Relaxed structures: BaFCl

In BaFCl, every Ba atom was replaced by Ca or Pb. Each began in the structure of BaFCl, and the atoms and the lattice relaxed within its symmetry.

BaFCl (F-43m), unstable to distortion according to a learned potential, relaxed in LDA (VASP):
{"group": "F-43m", "cell": {"a": 6.74}, "sites": [["Ba", "4a", 0, 0, 0], ["Cl", "4c", 0.25, 0.25, 0.25], ["F", "4d", 0.25, 0.25, 0.75]]}

PbFCl (F-43m), held on the lattice of BaFCl, relaxed in LDA (VASP):
{"group": "F-43m", "cell": {"a": 6.74}, "sites": [["Cl", "4c", 0.25, 0.25, 0.25], ["F", "4d", 0.25, 0.25, 0.75], ["Pb", "4a", 0, 0, 0]]}
